Relaxed structures: Cd3Se2Te

One point defect at a time was put into Cd3Se2Te: Cd vacancy (site 4 of 6); Cd vacancy (site 6 of 6); Te vacancy (site 2 of 2). The perfect cell has 36 atoms. Its lattice was held, and the atoms relaxed.

A neutral Cd vacancy (site 4 of 6) in Cd3Se2Te (P3m1), 36-atom cell, spin-polarized, relaxed in PBEsol (VASP):
{"group": "P31m", "cell": {"a": 7.623, "c": 21.588}, "sites": [["Cd", "1a", 0, 0, 0.0039], ["Cd", "1a", 0, 0, 0.3246], ["Cd", "2b", "1/3", "2/3", 0.0004], ["Cd", "2b", "1/3", "2/3", 0.3251], ["Cd", "2b", "1/3", "2/3", 0.6577], ["Cd", "3c", 0, 0.3134, 0.8407], ["Cd", "3c", 0, 0.333, 0.5129], ["Cd", "3c", 0, 0.335, 0.163], ["Se", "1a", 0, 0, 0.1266], ["Se", "2b", "1/3", "2/3", 0.124], ["Se", "3c", 0, 0.3223, 0.6316], ["Se", "3c", 0, 0.3308, 0.9634], ["Se", "3c", 0, 0.3339, 0.2864], ["Te", "1a", 0, 0, 0.4556], ["Te", "1a", 0, 0, 0.7748], ["Te", "2b", "1/3", "2/3", 0.4563], ["Te", "2b", "1/3", "2/3", 0.7925]]}

A neutral Cd vacancy (site 6 of 6) in Cd3Se2Te (P3m1), 36-atom cell, spin-polarized, relaxed in PBEsol (VASP):
{"group": "P31m", "cell": {"a": 7.623, "c": 21.588}, "sites": [["Cd", "1a", 0, 0, 0.32], ["Cd", "1a", 0, 0, 0.6664], ["Cd", "2b", "1/3", "2/3", 0.0021], ["Cd", "2b", "1/3", "2/3", 0.3171], ["Cd", "2b", "1/3", "2/3", 0.6661], ["Cd", "3c", 0, 0.3179, 0.1568], ["Cd", "3c", 0, 0.3342, 0.8531], ["Cd", "3c", 0, 0.3348, 0.5047], ["Se", "1a", 0, 0, 0.111], ["Se", "2b", "1/3", "2/3", 0.1264], ["Se", "3c", 0, 0.3254, 0.9714], ["Se", "3c", 0, 0.3315, 0.2827], ["Se", "3c", 0, 0.3335, 0.6267], ["Te", "1a", 0, 0, 0.4528], ["Te", "1a", 0, 0, 0.7966], ["Te", "2b", "1/3", "2/3", 0.4511], ["Te", "2b", "1/3", "2/3", 0.7965]]}

A neutral Te vacancy (site 2 of 2) in Cd3Se2Te (P3m1), 36-atom cell, relaxed in PBEsol (VASP):
{"group": "P31m", "cell": {"a": 7.623, "c": 21.588}, "sites": [["Cd", "1a", 0, 0, 0.0075], ["Cd", "1a", 0, 0, 0.3232], ["Cd", "1a", 0, 0, 0.6428], ["Cd", "2b", "1/3", "2/3", 0.3235], ["Cd", "2b", "1/3", "2/3", 0.6773], ["Cd", "2b", "1/3", "2/3", 0.9951], ["Cd", "3c", 0, 0.2426, 0.8378], ["Cd", "3c", 0, 0.3362, 0.5069], ["Cd", "3c", 0, 0.3386, 0.161], ["Se", "1a", 0, 0, 0.1293], ["Se", "2b", "1/3", "2/3", 0.1205], ["Se", "3c", 0, 0.3242, 0.9609], ["Se", "3c", 0, 0.3342, 0.2853], ["Se", "3c", 0, 0.34, 0.6306], ["Te", "1a", 0, 0, 0.4567], ["Te", "2b", "1/3", "2/3", 0.4552], ["Te", "2b", "1/3", "2/3", 0.8055]]}
